Computed properties of Te4BiAs3Cl4 (Cm)

This crystal was modelled from TeAsCl (P63mc) by replacing 25% of the As by Bi in an ordered pattern.

How was it computed?
The geometry is from HSE06+D3 (VASP, 450 eV cutoff) under symmetry constraints. Values from r2SCAN+D3(BJ) (our DFT code) and the machine-learned potential PET-MAD-S 1.6+D3(BJ) follow a separate relaxation.

Computing times, on virtual CPUs of a shared AMD EPYC server
Method | k-points | One run
HSE06+D3 (VASP) | 3×3×3 | not given
r2SCAN+D3(BJ) (our DFT code) | 7×7×7 | 3.2 min on 4 CPUs
DD-r2SCANH (our DFT code) | 4×4×4 | 2.2 min on 6 CPUs
PET-MAD-S 1.6+D3(BJ) | n/a | under 1 s on 1 CPU
One run is the wall time to compute the 12-atom cell from scratch, at fixed geometry with those k-points, plus any analysis of its bands, orbitals and charges, which differs between methods. One run of DD-r2SCANH (our DFT code) leaves out the run for its permittivity. Semilocal runs correct the energies, forces and stresses of HSE06+D3 (VASP) for a coarse k-mesh, and a single run's time leaves them out.

Spin-orbit coupling is left out of the properties listed below, though the crystal holds Bi and Te. HSE06+D3 (VASP): In tests on layered crystals, this functional mostly had a layer's own lattice within 1%, but put the layers 2 to 3% too far apart. The HSE06+D3 k-mesh is coarse, which can put its gap about 0.1 eV off.

Where are the atoms?
The crystal is monoclinic (Cm). Its primitive cell in extended XYZ format, in Å:
12
Lattice="-3.9529 0 0 0 6.8478 -0.0235 -1.9765 -3.3823 -12.7201" pbc="T T T"
Cl -1.976 3.399 -11.116
Cl -3.953 0.052 -10.852
Cl -1.976 3.433 -4.778
Cl -3.953 0.08 -4.82
Bi -1.976 -1.155 -12.489
As -1.976 5.712 -0.352
As -3.953 4.599 -6.368
As -1.976 1.195 -6.363
Te -1.976 -1.121 -7.89
Te -3.953 2.335 -7.929
Te -3.953 4.597 -1.823
Te -1.976 1.091 -1.738

What is known of its stability?
At 0 K, PET-MAD-S 1.6+D3(BJ) finds no imaginary vibration in a supercell of 48 atoms. Its HSE06+D3 energy of mixing from TeAsCl and TeBiCl in the P63mc structure is +7 meV/atom.

What does the calculation predict?
Band gap (eV): HSE06+D3 gives 1.56, r2SCAN+D3(BJ) gives 1.11
Formation energy (eV/atom): r2SCAN+D3(BJ) gives −0.467, PET-MAD-S 1.6+D3(BJ) gives −0.482
Volume per atom (Å³): HSE06+D3 gives 28.72, r2SCAN+D3(BJ) gives 28.46, PET-MAD-S 1.6+D3(BJ) gives 28.49
Bulk modulus (GPa): PET-MAD-S 1.6+D3(BJ) gives 26